Orthorhombic Ho4Ni13B4 from first principles

The starting structure is that of Dy4Ni13C4 (Cmmm), with Dy replaced by Ho, and C replaced by B.

VASP relaxed the atoms and the lattice in PBE, with PBE PAW potentials (B, Ni_pv, Ho_3), a 520 eV cutoff, Gaussian smearing of 0.1 eV and 3×3×7 k-points along the computed cell's own vectors. The spins are collinear and spin–orbit coupling is left out, so no moment has an orbital part. An atom's moment is the part within a sphere round it, so the atoms' moments needn't add up to the cell's.

Computing times, on virtual CPUs of a shared Intel Xeon server
Method | k-points | Work | Runs | Total CPU time
PBE (VASP) | 3×3×7 | 1 cell of 21 atoms, relaxed | 4 | 4.4 h
A total includes any relaxation, mostly from another method's geometry, and further runs for band edges, spin states, other properties or references, whose cells and meshes can differ.

The 4f electrons of Ho are frozen in the core, as in Ho³⁺, so no computed moment includes theirs. By Hund's rules the free ion has 10 μB, from spin and orbit together, and a crystal's field can lower that. The PBE formation energy is against the pure elements, each relaxed by the same method, and has no fitted corrections. In a test on known compounds, such values lay typically 0.05 eV per atom from measured enthalpies, and over 0.18 in one case of ten. It doesn't show whether the crystal is stable against other compounds.

The crystal is orthorhombic, Cmmm (No. 65), with a = 11.914 Å, b = 12.111 Å, c = 3.871 Å. These and the sites are of the conventional cell, and the computed one has 21 atoms.

Element | Site | Position | Spin moment in PBE, without the 4f electrons of Ho (μB)
B | 4i | 0, 0.4352, 0 | 0.00
B | 4e | 1/4, 1/4, 0 | 0.00
Ni | 4f | 1/4, 1/4, 1/2 | 0.00
Ni | 2a | 0, 0, 0 | 0.00
Ni | 8p | 0.1053, 0.3149, 0 | 0.00
Ni | 8p | 0.1815, 0.1049, 0 | 0.00
Ni | 4h | 0.1225, 0, 1/2 | 0.00
Ho | 4j | 0, 0.1899, 1/2 | 0.00
Ho | 4h | 0.3487, 0, 1/2 | 0.00

Net spin moment of the 21-atom cell, without the 4f electrons of Ho: PBE gives 0.00 μB
Formation energy: PBE gives −0.393 eV/atom
Volume: PBE gives 13.30 Å³ per atom

In PBE the state given has no atom with a moment of 0.1 μB or more, and no gap or one of under 0.1 eV. Its spins started with sizes of 1.5 μB on Ni. The crystal was first relaxed from a start with parallel spins, and two other patterns of signs were then tried at that geometry. Both ended with much the same moments as the first. An order that wasn't tried may lie lower. The relaxation kept the symmetry of the atoms and their starting spins. Any distortions of under 0.02 Å were then averaged out.